Relaxed structures: PbSnSTe

Films of PbSnSTe with (11-20) faces were cut to different thicknesses. Each has the bulk's composition, and bare surfaces. Indices refer to the conventional cell of the ordered crystal (R3m). The in-plane lattice was held at the bulk's, and all atoms relaxed.

The (11-20) surface of PbSnSTe (R3m), 4.4 Å film, relaxed in PBE (VASP):
8
Lattice="7.6321 -0.0579 0 -2.4686 7.1887 0 0 0 15.1883" pbc="T T F"
Te 1.353 1.813 6.49
Pb 6.252 3.626 6.628
Sn 1.471 7.1 6.633
S 3.832 5.288 7.002
S 5.066 1.694 8.186
Pb 7.487 0.032 8.561
Sn 2.706 3.505 8.556
Te 0.119 5.407 8.698
